Relaxed structures: Pb2SeTe

Films of Pb2SeTe with (100) faces were cut to different thicknesses. Each has the bulk's composition, and bare surfaces. The in-plane lattice was held at the bulk's, and all atoms relaxed.

The (100) surface of Pb2SeTe (I41/amd), 6.3 Å film, relaxed in HSE06:
16
Lattice="6.366 0 0 0 12.6708 0 0 0 16.1465" pbc="T T F"
Te 3.183 0.023 6.352
Te 0 9.48 6.352
Pb 0 0.115 6.611
Pb 3.183 9.388 6.611
Se 0 3.188 6.734
Se 3.183 6.315 6.734
Pb 3.183 3.266 6.794
Pb 0 6.237 6.794
Se 3.183 9.524 9.413
Pb 0 9.602 9.352
Pb 3.183 12.572 9.352
Se 0 12.65 9.413
Pb 0 3.052 9.535
Pb 3.183 6.451 9.535
Te 3.183 3.145 9.794
Te 0 6.358 9.794

The (100) surface of Pb2SeTe (I41/amd), 6.3 Å film, relaxed in PBEsol:
16
Lattice="6.293 0 0 0 12.53 0 0 0 16.1465" pbc="T T F"
Te 3.147 0.021 6.328
Te 0 9.376 6.328
Pb 0 0.105 6.64
Pb 3.147 9.293 6.64
Se 0 3.153 6.702
Se 3.147 6.244 6.702
Pb 3.147 3.222 6.818
Pb 0 6.175 6.818
Pb 0 9.487 9.329
Pb 3.147 12.44 9.329
Se 3.147 9.418 9.444
Se 0 12.509 9.444
Pb 0 3.028 9.506
Pb 3.147 6.37 9.506
Te 3.147 3.111 9.819
Te 0 6.286 9.819

The (100) surface of Pb2SeTe (I41/amd), 6.3 Å film, relaxed in r2SCAN:
16
Lattice="6.3773 0 0 0 12.6954 0 0 0 16.1465" pbc="T T F"
Te 3.189 0.024 6.347
Te 0 9.498 6.347
Pb 0 0.118 6.601
Pb 3.189 9.403 6.601
Se 0 3.194 6.738
Se 3.189 6.327 6.738
Pb 3.189 3.274 6.792
Pb 0 6.247 6.792
Se 3.189 9.542 9.408
Pb 0 9.622 9.355
Pb 3.189 12.595 9.355
Se 0 12.675 9.408
Pb 0 3.055 9.546
Pb 3.189 6.466 9.546
Te 3.189 3.15 9.799
Te 0 6.372 9.799

The (100) surface of Pb2SeTe (I41/amd), 12.6 Å film, relaxed in HSE06:
32
Lattice="6.366 0 0 0 12.6708 0 0 0 22.4395" pbc="T T F"
Te 3.183 0.024 6.258
Te 0 9.479 6.258
Pb 0 0.111 6.564
Se 0 3.183 6.631
Pb 3.183 3.26 6.623
Pb 0 6.243 6.623
Se 3.183 6.32 6.631
Pb 3.183 9.392 6.564
Pb 0 9.607 9.335
Pb 3.183 12.567 9.335
Se 3.183 9.525 9.416
Se 0 12.649 9.416
Pb 0 3.064 9.485
Pb 3.183 6.439 9.485
Te 3.183 3.152 9.648
Te 0 6.351 9.648
Te 3.183 0.016 12.791
Te 0 9.487 12.791
Pb 0 0.103 12.954
Se 0 3.189 13.024
Se 3.183 6.314 13.024
Pb 3.183 9.4 12.954
Pb 3.183 3.272 13.105
Pb 0 6.232 13.105
Se 3.183 9.519 15.809
Pb 0 9.595 15.817
Pb 3.183 12.579 15.817
Se 0 12.655 15.809
Pb 0 3.057 15.876
Pb 3.183 6.447 15.876
Te 3.183 3.143 16.182
Te 0 6.36 16.182

The (100) surface of Pb2SeTe (I41/amd), 12.6 Å film, relaxed in PBEsol:
32
Lattice="6.293 0 0 0 12.53 0 0 0 22.4395" pbc="T T F"
Te 3.147 0.017 6.31
Te 0 9.381 6.31
Pb 0 0.108 6.667
Se 0 3.147 6.684
Pb 3.147 3.224 6.692
Pb 0 6.174 6.692
Se 3.147 6.25 6.684
Pb 3.147 9.29 6.667
Pb 0 9.494 9.396
Pb 3.147 12.434 9.396
Se 3.147 9.416 9.536
Se 0 12.511 9.536
Pb 0 3.039 9.565
Pb 3.147 6.359 9.565
Te 3.147 3.116 9.719
Te 0 6.282 9.719
Te 3.147 0.017 12.72
Te 0 9.381 12.72
Pb 0 0.094 12.875
Se 0 3.151 12.904
Se 3.147 6.246 12.904
Pb 3.147 9.304 12.875
Pb 3.147 3.229 13.043
Pb 0 6.169 13.043
Pb 0 9.489 15.748
Pb 3.147 12.439 15.748
Pb 0 3.025 15.773
Pb 3.147 6.373 15.773
Se 3.147 9.412 15.756
Se 0 12.515 15.756
Te 3.147 3.116 16.129
Te 0 6.282 16.129

The (100) surface of Pb2SeTe (I41/amd), 12.6 Å film, relaxed in r2SCAN:
32
Lattice="6.3773 0 0 0 12.6954 0 0 0 22.4395" pbc="T T F"
Te 3.189 0.026 6.252
Te 0 9.496 6.252
Pb 0 0.115 6.566
Se 0 3.188 6.638
Pb 3.189 3.269 6.619
Pb 0 6.252 6.619
Se 3.189 6.334 6.638
Pb 3.189 9.407 6.566
Pb 0 9.625 9.343
Pb 3.189 12.591 9.343
Se 3.189 9.545 9.43
Se 0 12.671 9.43
Pb 0 3.068 9.506
Pb 3.189 6.453 9.506
Te 3.189 3.159 9.655
Te 0 6.363 9.655
Te 3.189 0.015 12.784
Te 0 9.507 12.784
Pb 0 0.106 12.933
Pb 3.189 9.416 12.933
Se 0 3.198 13.009
Se 3.189 6.324 13.009
Pb 3.189 3.278 13.097
Pb 0 6.244 13.097
Se 3.189 9.535 15.801
Pb 0 9.617 15.82
Pb 3.189 12.6 15.82
Se 0 12.682 15.801
Pb 0 3.059 15.874
Pb 3.189 6.462 15.874
Te 3.189 3.148 16.187
Te 0 6.374 16.187

The (100) surface of Pb2SeTe (I41/amd), 15.7 Å film, relaxed in HSE06:
40
Lattice="6.366 0 0 0 12.6708 0 0 0 25.586" pbc="T T F"
Te 3.183 0.015 6.351
Te 0 9.488 6.351
Pb 3.183 3.261 6.526
Pb 0 6.242 6.526
Se 0 3.177 6.598
Se 3.183 6.326 6.598
Pb 0 0.125 6.655
Pb 3.183 9.379 6.655
Pb 0 3.082 9.533
Pb 3.183 6.421 9.533
Pb 0 9.606 9.491
Pb 3.183 12.567 9.491
Te 3.183 3.151 9.566
Te 0 6.352 9.566
Se 3.183 9.51 9.574
Se 0 12.664 9.574
Te 3.183 0.011 12.793
Pb 0 0.124 12.793
Se 0 3.183 12.793
Pb 3.183 3.299 12.793
Pb 0 6.204 12.793
Se 3.183 6.32 12.793
Pb 3.183 9.379 12.793
Te 0 9.492 12.793
Te 3.183 3.151 16.02
Te 0 6.352 16.02
Se 3.183 9.51 16.012
Se 0 12.664 16.012
Pb 0 3.082 16.053
Pb 3.183 6.421 16.053
Pb 0 9.606 16.096
Pb 3.183 12.567 16.096
Pb 0 0.125 18.931
Pb 3.183 9.379 18.931
Se 0 3.177 18.988
Se 3.183 6.326 18.988
Pb 3.183 3.261 19.06
Pb 0 6.242 19.06
Te 3.183 0.015 19.235
Te 0 9.488 19.235

The (100) surface of Pb2SeTe (I41/amd), 15.7 Å film, relaxed in PBEsol:
40
Lattice="6.293 0 0 0 12.53 0 0 0 25.586" pbc="T T F"
Te 3.147 0.008 6.413
Te 0 9.39 6.413
Pb 3.147 3.231 6.586
Pb 0 6.166 6.586
Pb 0 0.114 6.734
Se 0 3.141 6.655
Se 3.147 6.256 6.655
Pb 3.147 9.284 6.734
Pb 0 9.494 9.54
Pb 3.147 12.433 9.54
Pb 0 3.046 9.594
Te 3.147 3.119 9.615
Te 0 6.279 9.615
Pb 3.147 6.351 9.594
Se 3.147 9.406 9.645
Se 0 12.522 9.645
Te 3.147 0.013 12.793
Pb 0 0.112 12.793
Se 0 3.142 12.793
Pb 3.147 3.251 12.793
Pb 0 6.146 12.793
Se 3.147 6.255 12.793
Pb 3.147 9.286 12.793
Te 0 9.385 12.793
Se 3.147 9.406 15.941
Se 0 12.522 15.941
Pb 0 3.046 15.992
Te 3.147 3.119 15.971
Te 0 6.279 15.971
Pb 3.147 6.351 15.992
Pb 0 9.494 16.047
Pb 3.147 12.433 16.047
Pb 0 0.114 18.852
Se 0 3.141 18.931
Se 3.147 6.256 18.931
Pb 3.147 9.284 18.852
Pb 3.147 3.231 19
Pb 0 6.166 19
Te 3.147 0.008 19.173
Te 0 9.39 19.173

The (100) surface of Pb2SeTe (I41/amd), 15.7 Å film, relaxed in r2SCAN:
40
Lattice="6.3773 0 0 0 12.6954 0 0 0 25.586" pbc="T T F"
Te 3.189 0.015 6.339
Te 0 9.506 6.339
Pb 3.189 3.27 6.514
Pb 0 6.251 6.514
Pb 0 0.126 6.649
Se 0 3.182 6.593
Se 3.189 6.339 6.593
Pb 3.189 9.396 6.649
Pb 0 3.086 9.535
Pb 3.189 6.435 9.535
Pb 0 9.626 9.488
Pb 3.189 12.591 9.488
Te 3.189 3.157 9.563
Te 0 6.364 9.563
Se 3.189 9.529 9.575
Se 0 12.688 9.575
Te 3.189 0.011 12.793
Pb 0 0.125 12.793
Se 0 3.189 12.793
Pb 3.189 3.304 12.793
Pb 0 6.217 12.793
Se 3.189 6.333 12.793
Pb 3.189 9.397 12.793
Te 0 9.511 12.793
Te 3.189 3.157 16.023
Te 0 6.364 16.023
Se 3.189 9.529 16.011
Se 0 12.688 16.011
Pb 0 3.086 16.051
Pb 3.189 6.435 16.051
Pb 0 9.626 16.098
Pb 3.189 12.591 16.098
Pb 0 0.126 18.938
Pb 3.189 9.396 18.938
Se 0 3.182 18.993
Se 3.189 6.339 18.993
Pb 3.189 3.27 19.072
Pb 0 6.251 19.072
Te 3.189 0.015 19.247
Te 0 9.506 19.247
